Relaxed structures: Sc2SbSe

In Sc2SbSe, every Se atom was replaced by S or Te. Each began in the structure of Sc2SbSe, and the atoms and the lattice relaxed within its symmetry.

Sc2SbSe (P-6m2), relaxed in optPBE-vdW (VASP):
{"group": "P-6m2", "cell": {"a": 4.032, "c": 6.762}, "sites": [["Sb", "1c", "1/3", "2/3", 0], ["Sc", "2g", 0, 0, 0.2576], ["Se", "1f", "2/3", "1/3", 0.5]]}

Sc2SbSe (P-6m2), relaxed in rSCAN (VASP):
{"group": "P-6m2", "cell": {"a": 4.009, "c": 6.729}, "sites": [["Sb", "1c", "1/3", "2/3", 0], ["Sc", "2g", 0, 0, 0.2577], ["Se", "1f", "2/3", "1/3", 0.5]]}

Sc2SbSe (P-6m2), relaxed in LDA (CP2K):
{"group": "P-6m2", "cell": {"a": 3.903, "c": 6.632}, "sites": [["Sb", "1c", "1/3", "2/3", 0], ["Sc", "2g", 0, 0, 0.2599], ["Se", "1f", "2/3", "1/3", 0.5]]}

Sc2SbS (P-6m2), relaxed in PBEsol (our DFT code):
{"group": "P-6m2", "cell": {"a": 3.81, "c": 6.7}, "sites": [["S", "1f", "2/3", "1/3", 0.5], ["Sb", "1c", "1/3", "2/3", 0], ["Sc", "2g", 0, 0, 0.2704]]}

Sc2SbS (P-6m2), relaxed in optPBE-vdW (VASP):
{"group": "P-6m2", "cell": {"a": 3.902, "c": 6.751}, "sites": [["S", "1f", "2/3", "1/3", 0.5], ["Sb", "1c", "1/3", "2/3", 0], ["Sc", "2g", 0, 0, 0.2682]]}

Sc2SbS (P-6m2), relaxed in rSCAN (VASP):
{"group": "P-6m2", "cell": {"a": 3.89, "c": 6.704}, "sites": [["S", "1f", "2/3", "1/3", 0.5], ["Sb", "1c", "1/3", "2/3", 0], ["Sc", "2g", 0, 0, 0.2669]]}

Sc2SbS (P-6m2), relaxed in LDA (CP2K):
{"group": "P-6m2", "cell": {"a": 3.773, "c": 6.625}, "sites": [["S", "1f", "2/3", "1/3", 0.5], ["Sb", "1c", "1/3", "2/3", 0], ["Sc", "2g", 0, 0, 0.271]]}

Sc2SbTe (P-6m2), relaxed in PBEsol (our DFT code):
{"group": "P-6m2", "cell": {"a": 4.121, "c": 6.778}, "sites": [["Sb", "1c", "1/3", "2/3", 0], ["Sc", "2g", 0, 0, 0.2441], ["Te", "1f", "2/3", "1/3", 0.5]]}

Sc2SbTe (P-6m2), relaxed in optPBE-vdW (VASP):
{"group": "P-6m2", "cell": {"a": 4.21, "c": 6.861}, "sites": [["Sb", "1c", "1/3", "2/3", 0], ["Sc", "2g", 0, 0, 0.2428], ["Te", "1f", "2/3", "1/3", 0.5]]}

Sc2SbTe (P-6m2), relaxed in rSCAN (VASP):
{"group": "P-6m2", "cell": {"a": 4.187, "c": 6.841}, "sites": [["Sb", "1c", "1/3", "2/3", 0], ["Sc", "2g", 0, 0, 0.2429], ["Te", "1f", "2/3", "1/3", 0.5]]}

Sc2SbTe (P-6m2), relaxed in LDA (CP2K):
{"group": "P-6m2", "cell": {"a": 4.086, "c": 6.718}, "sites": [["Sb", "1c", "1/3", "2/3", 0], ["Sc", "2g", 0, 0, 0.244], ["Te", "1f", "2/3", "1/3", 0.5]]}

Sc2SbTe (P-6m2), held on the lattice of Sc2SbSe, relaxed in r2SCAN (our DFT code):
{"group": "P-6m2", "cell": {"a": 4.009, "c": 6.728}, "sites": [["Sb", "1c", "1/3", "2/3", 0], ["Sc", "2g", 0, 0, 0.2447], ["Te", "1f", "2/3", "1/3", 0.5]]}

Sc2SbTe (P-6m2), held on the lattice of Sc2SbSe, relaxed in PBEsol (our DFT code):
{"group": "P-6m2", "cell": {"a": 3.937, "c": 6.705}, "sites": [["Sb", "1c", "1/3", "2/3", 0], ["Sc", "2g", 0, 0, 0.2462], ["Te", "1f", "2/3", "1/3", 0.5]]}

Sc2SbTe (P-6m2), held on the lattice of Sc2SbSe, relaxed in optPBE-vdW (VASP):
{"group": "P-6m2", "cell": {"a": 4.033, "c": 6.762}, "sites": [["Sb", "1c", "1/3", "2/3", 0], ["Sc", "2g", 0, 0, 0.2448], ["Te", "1f", "2/3", "1/3", 0.5]]}

Sc2SbTe (P-6m2), held on the lattice of Sc2SbSe, relaxed in rSCAN (VASP):
{"group": "P-6m2", "cell": {"a": 4.009, "c": 6.731}, "sites": [["Sb", "1c", "1/3", "2/3", 0], ["Sc", "2g", 0, 0, 0.2453], ["Te", "1f", "2/3", "1/3", 0.5]]}

Sc2SbTe (P-6m2), held on the lattice of Sc2SbSe, relaxed in LDA (CP2K):
{"group": "P-6m2", "cell": {"a": 3.904, "c": 6.631}, "sites": [["Sb", "1c", "1/3", "2/3", 0], ["Sc", "2g", 0, 0, 0.2459], ["Te", "1f", "2/3", "1/3", 0.5]]}
